Relaxed structures: Ge2SSe

A uniaxial stress strained a sheet of Ge2SSe in its plane, at right angles to a shortest lattice vector. Positive strain is tensile. The atoms and the rest of the lattice relaxed, so that the only stress is the imposed one.

A sheet of Ge2SSe, +0.5% uniaxial strain in its plane, at right angles to a shortest lattice vector, relaxed in PBEsol (doubtful):
4
Lattice="0 3.8341 0 -4.09 0 0 0 0 15.7427" pbc="T T F"
Ge -3.614 0.959 6.678
S -1.97 2.876 6.707
Ge -1.698 2.876 9.058
Se -3.994 0.959 9.163

A sheet of Ge2SSe, +1% uniaxial strain in its plane, at right angles to a shortest lattice vector, relaxed in PBEsol (doubtful):
4
Lattice="0 3.8269 0 -4.1103 0 0 0 0 15.7427" pbc="T T F"
Ge -3.627 0.957 6.675
S -1.984 2.87 6.711
Ge -1.702 2.87 9.061
Se -4.018 0.957 9.159

A sheet of Ge2SSe, +2% uniaxial strain in its plane, at right angles to a shortest lattice vector, relaxed in PBEsol (doubtful):
4
Lattice="0 3.8081 0 -4.151 0 0 0 0 15.7427" pbc="T T F"
Ge -3.654 0.952 6.67
S -2.011 2.856 6.717
Ge -1.711 2.856 9.066
Se -4.067 0.952 9.152

A sheet of Ge2SSe, +2% uniaxial strain in its plane, at right angles to a shortest lattice vector, other dimensions held, relaxed in PBEsol (doubtful):
4
Lattice="0 3.8426 0 -4.151 0 0 0 0 15.7427" pbc="T T F"
Ge -3.651 0.961 6.672
S -2.015 2.882 6.719
Se -4.069 0.961 9.15
Ge -1.709 2.882 9.065
